Relaxed structures: Ga4Se3S

One point defect at a time was put into Ga4Se3S: Ga vacancy (site 1 of 8); S-on-Se antisite (site 4 of 6). The perfect cell has 48 atoms. Its lattice was held, and the atoms relaxed.

Ga4Se3S (P3m1), relaxed in rev-vdW-DF2 (VASP):
{"group": "P3m1", "cell": {"a": 3.745, "c": 31.806}, "sites": [["Ga", "1a", 0, 0, 0.0419], ["Ga", "1a", 0, 0, 0.4644], ["Ga", "1a", 0, 0, 0.5416], ["Ga", "1a", 0, 0, 0.9649], ["Ga", "1b", "1/3", "2/3", 0.7103], ["Ga", "1b", "1/3", "2/3", 0.7873], ["Ga", "1c", "2/3", "1/3", 0.2099], ["Ga", "1c", "2/3", "1/3", 0.2871], ["S", "1a", 0, 0, 0.1777], ["S", "1c", "2/3", "1/3", 0.5738], ["Se", "1a", 0, 0, 0.3248], ["Se", "1a", 0, 0, 0.6727], ["Se", "1a", 0, 0, 0.8251], ["Se", "1b", "1/3", "2/3", 0.0796], ["Se", "1b", "1/3", "2/3", 0.9272], ["Se", "1c", "2/3", "1/3", 0.4267]]}

A neutral Ga vacancy (site 1 of 8) in Ga4Se3S (P3m1), 48-atom cell, spin-polarized, relaxed in r2SCAN+D3(BJ) (VASP):
47
Lattice="0 6.4275 0 -5.5664 -3.2138 0 0 0 31.8309" pbc="T T T"
Ga -3.872 0.094 1.468
Ga -0.162 0.091 1.468
Ga -2.018 3.307 1.475
Se -3.877 -2.047 2.643
Se -2.017 1.161 2.649
Se -0.159 4.379 2.649
S -2.136 3.375 5.756
S -4.025 0.075 6.002
S -0.223 0.234 6.002
Ga -2.078 -0.969 6.915
Ga -3.911 2.283 6.915
Ga -0.403 2.375 6.955
Ga -3.422 1.88 9.286
Se -1.04 2.742 9.323
Ga -1.484 5.236 9.286
Se -3.372 -0.247 10.379
Se -5.183 3.042 10.379
Se -5.434 -1.149 13.511
Se -3.568 2.062 13.523
Se -1.715 5.271 13.523
Ga -3.576 -0.085 14.686
Ga -5.426 3.138 14.686
Ga -1.713 3.131 14.701
Ga -3.583 -0.078 17.126
Ga -5.436 3.141 17.126
Ga -1.727 3.139 17.137
S -5.437 -1.147 18.146
S -3.584 2.065 18.143
S -1.726 5.284 18.143
Se -3.722 0.006 21.481
Se -0.012 0.005 21.481
Se -1.868 3.22 21.48
Ga -3.724 -2.136 22.658
Ga -1.868 1.079 22.659
Ga -0.013 4.291 22.659
Ga -3.73 -2.132 25.092
Ga -1.874 1.082 25.092
Ga -0.019 4.294 25.092
Se -3.73 0.01 26.272
Se -0.019 0.01 26.272
Se -1.875 3.224 26.272
Se -3.863 -2.055 29.691
Se -2.009 1.16 29.688
Se -0.154 4.372 29.688
Ga -3.864 0.089 30.867
Ga -0.154 0.087 30.867
Ga -2.009 3.301 30.872

A neutral Ga vacancy (site 1 of 8) in Ga4Se3S (P3m1), 48-atom cell, spin-polarized, relaxed in rev-vdW-DF2 (VASP):
47
Lattice="0 6.486 0 -5.617 -3.243 0 0 0 31.8061" pbc="T T T"
Ga -3.91 0.097 1.478
Ga -0.167 0.093 1.478
Ga -2.038 3.338 1.488
Se -3.916 -2.064 2.676
Se -2.038 1.172 2.685
Se -0.162 4.421 2.685
S -2.142 3.398 5.724
S -4.058 0.072 5.954
S -0.22 0.234 5.954
Ga -2.091 -0.979 6.897
Ga -3.943 2.299 6.897
Ga -0.394 2.388 6.933
Ga -3.461 1.911 9.287
Ga -1.514 5.284 9.287
Se -1.03 2.756 9.356
Se -3.44 -0.258 10.396
Se -5.242 3.106 10.396
Se -5.486 -1.158 13.473
Se -3.6 2.083 13.48
Se -1.733 5.317 13.48
Ga -3.607 -0.084 14.666
Ga -5.476 3.164 14.666
Ga -1.73 3.16 14.69
Ga -3.615 -0.076 17.128
Ga -5.487 3.167 17.128
Ga -1.742 3.167 17.147
S -5.484 -1.159 18.169
S -3.619 2.084 18.168
S -1.743 5.334 18.168
Se -3.753 0.004 21.428
Se -0.008 0.004 21.428
Se -1.881 3.247 21.428
Ga -3.755 -2.157 22.629
Ga -1.882 1.085 22.629
Ga -0.01 4.329 22.629
Ga -3.761 -2.154 25.083
Ga -1.888 1.089 25.083
Ga -0.016 4.332 25.083
Se -3.761 0.009 26.288
Se -0.017 0.009 26.288
Se -1.889 3.252 26.287
Se -3.899 -2.074 29.633
Se -2.028 1.172 29.626
Se -0.158 4.412 29.626
Ga -3.901 0.092 30.831
Ga -0.158 0.088 30.831
Ga -2.026 3.331 30.838

A neutral S-on-Se antisite (site 4 of 6) in Ga4Se3S (P3m1), 48-atom cell, relaxed in r2SCAN+D3(BJ) (VASP):
{"group": "P31m", "cell": {"a": 6.428, "c": 31.831}, "sites": [["Ga", "1a", 0, 0, 0.042], ["Ga", "1a", 0, 0, 0.4639], ["Ga", "1a", 0, 0, 0.5403], ["Ga", "1a", 0, 0, 0.9657], ["Ga", "2b", "1/3", "2/3", 0.042], ["Ga", "2b", "1/3", "2/3", 0.4637], ["Ga", "2b", "1/3", "2/3", 0.5401], ["Ga", "2b", "1/3", "2/3", 0.9657], ["Ga", "3c", 0, 0.326, 0.2875], ["Ga", "3c", 0, 0.3321, 0.211], ["Ga", "3c", 0, 0.666, 0.7109], ["Ga", "3c", 0, 0.666, 0.7872], ["S", "1a", 0, 0, 0.1789], ["S", "1a", 0, 0, 0.3202], ["S", "2b", "1/3", "2/3", 0.1797], ["S", "3c", 0, 0.3335, 0.5719], ["Se", "1a", 0, 0, 0.6741], ["Se", "1a", 0, 0, 0.824], ["Se", "2b", "1/3", "2/3", 0.324], ["Se", "2b", "1/3", "2/3", 0.6738], ["Se", "2b", "1/3", "2/3", 0.8243], ["Se", "3c", 0, 0.3328, 0.4268], ["Se", "3c", 0, 0.6666, 0.079], ["Se", "3c", 0, 0.6667, 0.9287]]}

A neutral S-on-Se antisite (site 4 of 6) in Ga4Se3S (P3m1), 48-atom cell, relaxed in rev-vdW-DF2 (VASP):
{"group": "P31m", "cell": {"a": 6.486, "c": 31.806}, "sites": [["Ga", "1a", 0, 0, 0.0425], ["Ga", "1a", 0, 0, 0.4635], ["Ga", "1a", 0, 0, 0.5406], ["Ga", "1a", 0, 0, 0.9655], ["Ga", "2b", "1/3", "2/3", 0.0424], ["Ga", "2b", "1/3", "2/3", 0.4633], ["Ga", "2b", "1/3", "2/3", 0.5405], ["Ga", "2b", "1/3", "2/3", 0.9655], ["Ga", "3c", 0, 0.326, 0.288], ["Ga", "3c", 0, 0.3317, 0.2108], ["Ga", "3c", 0, 0.6667, 0.7103], ["Ga", "3c", 0, 0.6667, 0.7873], ["S", "1a", 0, 0, 0.1779], ["S", "1a", 0, 0, 0.3213], ["S", "2b", "1/3", "2/3", 0.1789], ["S", "3c", 0, 0.3335, 0.5728], ["Se", "1a", 0, 0, 0.6726], ["Se", "1a", 0, 0, 0.8251], ["Se", "2b", "1/3", "2/3", 0.3253], ["Se", "2b", "1/3", "2/3", 0.6726], ["Se", "2b", "1/3", "2/3", 0.8251], ["Se", "3c", 0, 0.3328, 0.4256], ["Se", "3c", 0, 0.6666, 0.0802], ["Se", "3c", 0, 0.6667, 0.9277]]}
